Computed properties of CuNiSeTe (Pmm2)

This crystal was derived from CuFeSeTe (Pmm2; itself made from FeSe by substitution) by replacing Fe by Ni.

Method
We optimised the atoms and lattice with plane-wave rev-vdW-DF2 in VASP, keeping the symmetry.

Computing times, on virtual CPUs of a shared server
Method | k-points | One run
rev-vdW-DF2 (VASP) | 7×7×7 | not given
r2SCAN (GPAW) | 7×7×7 | 6.2 min on 8 CPUs
One run is the wall time to compute the 8-atom cell from scratch, at fixed geometry with those k-points, plus any analysis of its bands, orbitals and charges, which differs between methods.

The density of states is a broadened average over interpolated bands, and can be 20% or more from the value at the Fermi level itself. The properties listed below are for a state with no moment on Ni.

Properties
Property | rev-vdW-DF2
Formation energy (eV/atom) | −0.110
Volume per atom (Å³) | 19.61
Density of states within 0.4 eV of E_F (states/eV per atom) | 0.86

It has no band gap in rev-vdW-DF2.

Structure
The crystal is orthorhombic (Pmm2). Its 8-atom cell in extended XYZ format, in Å:
8
Lattice="-0.0351 -5.2726 0 -5.2726 -0.0368 0 -2.6538 -2.6547 -5.6435" pbc="T T T"
Ni -5.308 -5.309 -0.045
Ni -2.654 -2.655 -0.045
Cu -5.29 -2.673 -0.087
Cu -2.671 -5.291 -0.087
Se -3.963 -1.346 -1.575
Se -1.344 -3.964 -1.575
Te -6.635 -6.637 -3.936
Te -3.981 -3.982 -3.936